Relaxed structures: Bi2Se3

Biaxial strain was applied to a sheet of Bi2Se3 in its plane. Positive strain is tensile. Only the atoms relaxed in the strained cells.

A sheet of Bi2Se3, relaxed in PBEsol (VASP):
10
Lattice="0 -10.066 0 4.1057 0 0 0 0 19.6121" pbc="T T F"
Se 3.079 -8.376 6.706
Bi 1.026 -9.835 7.925
Se 1.026 -4.818 8.002
Bi 3.079 -6.487 8.992
Se 3.079 -1.662 9.387
Se 1.026 -8.404 10.225
Bi 1.026 -3.58 10.621
Se 3.079 -5.248 11.61
Bi 3.079 -0.231 11.687
Se 1.026 -1.69 12.906

A sheet of Bi2Se3, +0.8% biaxial strain in its plane, relaxed in PBEsol (VASP):
10
Lattice="0 -10.1467 0 4.1385 0 0 0 0 19.6121" pbc="T T F"
Se 3.104 -8.43 6.743
Bi 1.035 -9.887 7.947
Se 1.035 -4.924 8.002
Bi 3.104 -6.551 9.029
Se 3.104 -1.67 9.354
Se 1.035 -8.477 10.258
Bi 1.035 -3.596 10.583
Se 3.104 -5.223 11.61
Bi 3.104 -0.26 11.665
Se 1.035 -1.716 12.87

A sheet of Bi2Se3, +1.6% biaxial strain in its plane, relaxed in PBEsol (VASP):
10
Lattice="0 -10.2273 0 4.1714 0 0 0 0 19.6121" pbc="T T F"
Se 3.129 -8.486 6.779
Bi 1.043 -9.942 7.967
Se 1.043 -5.028 8.004
Bi 3.129 -6.615 9.065
Se 3.129 -1.675 9.325
Se 1.043 -8.553 10.288
Bi 1.043 -3.613 10.548
Se 3.129 -5.199 11.608
Bi 3.129 -0.285 11.645
Se 1.043 -1.742 12.833

A sheet of Bi2Se3, +3.2% biaxial strain in its plane, relaxed in PBEsol (VASP):
10
Lattice="0 -10.3883 0 4.2371 0 0 0 0 19.6121" pbc="T T F"
Se 3.178 -8.593 6.855
Bi 1.059 -10.054 8.004
Se 1.059 -5.245 8.019
Bi 3.178 -6.746 9.143
Se 3.178 -1.676 9.266
Se 1.059 -8.712 10.346
Bi 1.059 -3.642 10.469
Se 3.178 -5.143 11.593
Bi 3.178 -0.334 11.608
Se 1.059 -1.795 12.758
